Relaxed structures: VCl2I

One point defect at a time was put into VCl2I: I-on-Cl antisite (site 2 of 3); I interstitial. The perfect cell has 32 atoms. Its lattice was held, and the atoms relaxed.

A neutral I-on-Cl antisite (site 2 of 3) in VCl2I (Amm2), 32-atom cell, spin-polarized, relaxed in r2SCAN+D3(BJ):
{"group": "Amm2", "cell": {"a": 11.947, "b": 12.167, "c": 12.79}, "sites": [["Cl", "2a", 0, 0, 0.8982], ["Cl", "2b", 0.5, 0, 0.1434], ["Cl", "2b", 0.5, 0, 0.6433], ["Cl", "4c", 0.1332, 0, 0.1739], ["Cl", "4c", 0.1351, 0, 0.6774], ["Cl", "4c", 0.3662, 0, 0.9211], ["Cl", "4c", 0.3662, 0, 0.4209], ["Cl", "4d", 0, 0.247, 0.6074], ["Cl", "4e", 0.5, 0.25, 0.856], ["I", "2a", 0, 0, 0.4243], ["I", "8f", 0.1616, 0.2478, 0.8377], ["I", "8f", 0.3403, 0.2499, 0.5882], ["V", "4d", 0, 0.1209, 0.7521], ["V", "4d", 0, 0.1233, 0.2481], ["V", "4e", 0.5, 0.1216, 0.4977], ["V", "4e", 0.5, 0.1216, 0.9977]]}

A neutral I-on-Cl antisite (site 2 of 3) in VCl2I (Amm2), 32-atom cell, spin-polarized, relaxed in rVV10:
{"group": "Amm2", "cell": {"a": 11.778, "b": 12.228, "c": 12.568}, "sites": [["Cl", "2a", 0, 0, 0.9035], ["Cl", "2b", 0.5, 0, 0.1479], ["Cl", "2b", 0.5, 0, 0.6478], ["Cl", "4c", 0.138, 0, 0.1681], ["Cl", "4c", 0.1413, 0, 0.6766], ["Cl", "4c", 0.3612, 0, 0.9178], ["Cl", "4c", 0.3612, 0, 0.4174], ["Cl", "4d", 0, 0.2462, 0.6055], ["Cl", "4e", 0.5, 0.2499, 0.8546], ["I", "2a", 0, 0, 0.4268], ["I", "8f", 0.1646, 0.2481, 0.8396], ["I", "8f", 0.3372, 0.2499, 0.5903], ["V", "4d", 0, 0.1188, 0.7531], ["V", "4d", 0, 0.1206, 0.2467], ["V", "4e", 0.5, 0.1191, 0.4978], ["V", "4e", 0.5, 0.1191, 0.998]]}

A neutral I interstitial in VCl2I (Amm2), 32-atom cell, spin-polarized, relaxed in r2SCAN+D3(BJ):
33
Lattice="6.0834 0 -6.3948 6.0834 0 6.3948 0 -11.9474 0" pbc="T T T"
Cl 6.257 -0.356 -4.768
I 6.122 -8.062 -4.31
I 6.155 -4.221 -4.267
V 7.708 -6.213 -3.151
V 4.605 -6.126 -3.125
Cl 9.209 -7.773 -2.151
Cl 3.14 -7.686 -2.09
Cl 9.11 -4.62 -2.142
Cl 3.199 -4.512 -2.101
Cl 3.5 -11.432 -1.704
Cl 9.111 -11.436 -1.65
Cl 1.562 -1.781 -1.393
Cl 6.177 -6.129 -1.323
I 10.976 -2.259 -1.149
I 6.327 -1.622 -0.972
I 6.268 -9.697 -0.818
V 1.929 -0.034 -0.023
V 10.56 -0.021 0.121
V 4.735 -11.676 0.26
V 7.813 -11.637 0.282
Cl 9.395 -10.151 1.233
Cl 3.089 -10.277 1.25
Cl 3.13 -6.134 1.406
Cl 9.169 -6.123 1.447
Cl 9.064 -1.32 1.439
I 3.382 -1.747 1.518
Cl 6.268 -11.673 2.069
I 6.198 -4.179 2.118
I 6.174 -8.001 2.291
V 4.592 -6.113 3.278
V 7.738 -6.05 3.351
Cl 6.141 -6.007 5.127
I 6.273 -10.253 5.331

A neutral I interstitial in VCl2I (Amm2), 32-atom cell, spin-polarized, relaxed in rVV10:
33
Lattice="6.1138 0 -6.284 6.1138 0 6.284 0 -11.7782 0" pbc="T T T"
Cl 6.221 -0.284 -4.657
I 6.171 -7.979 -4.302
I 6.195 -4.1 -4.251
V 7.762 -6.114 -3.147
V 4.606 -6.049 -3.085
Cl 9.253 -7.703 -2.109
Cl 3.148 -7.656 -2.036
Cl 9.101 -4.53 -2.04
Cl 3.232 -4.426 -2.026
Cl 3.47 -11.274 -1.696
Cl 9.154 -11.126 -1.719
Cl 6.202 -6.054 -1.303
I 10.934 -2.176 -1.17
Cl 1.629 -1.88 -1.182
I 6.408 -1.689 -0.988
I 6.302 -9.593 -0.887
V 1.935 -0.039 0.049
V 10.489 -0.04 0.053
V 4.788 -11.542 0.245
V 7.937 -11.517 0.243
Cl 3.156 -10.059 1.228
Cl 9.434 -9.933 1.241
Cl 3.171 -6.037 1.308
Cl 9.225 -6.016 1.354
Cl 9.153 -1.281 1.578
I 3.401 -1.719 1.662
Cl 6.349 -11.556 2.038
I 6.236 -4.08 2.078
I 6.221 -7.906 2.199
V 4.586 -6.021 3.233
V 7.811 -5.985 3.286
Cl 6.173 -5.929 5.062
I 6.25 -10.118 5.203
